Trigonal TaReS3Te from first principles

This crystal was modelled from TaMoS3Te (P3m1; itself made from MoS2 by substitution) by replacing Mo by Re.

How was it computed?
Structure relaxed by PBE+D3(BJ) in a DFT program. Relaxed separately: r2SCAN+D3(BJ)-ATM.

Computing times, on virtual CPUs of a shared Intel Xeon (Granite Rapids) server
Method | k-points | One run
PBE+D3(BJ) | 12×12×3 | 59 s on 1 CPU
r2SCAN+D3(BJ)-ATM | 12×12×3 | 42 s on 1 CPU
One run is the wall time to compute the 6-atom cell from scratch, at fixed geometry with those k-points, plus any analysis of its bands, orbitals and charges, which differs between methods.

The density of states is a broadened average over interpolated bands, and can be 20% or more from the value at the Fermi level itself. The formation energy's elemental references include the S8 molecule.

Where are the atoms?
The crystal is trigonal (P3m1). Its primitive cell in extended XYZ format, in Å:
6
Lattice="3.2784 0 0 -1.6392 2.8392 0 0 0 12.1711" pbc="T T T"
S 1.639 0.946 7.588
S 1.639 0.946 10.734
S 0 1.893 1.391
Re 1.639 0.946 2.82
Te 0 1.893 4.817
Ta 0 1.893 9.163

What does the calculation predict?
Method | Formation energy (eV/atom) | Volume per atom (Å³) | Density of states at E_F (states/eV per atom)
PBE+D3(BJ) | −0.679 | 18.88 | 0.62
r2SCAN+D3(BJ)-ATM | −0.714 | 19.83 | 0.70

It has no band gap in PBE+D3(BJ), and the states at the Fermi level are mainly Re d and Ta d.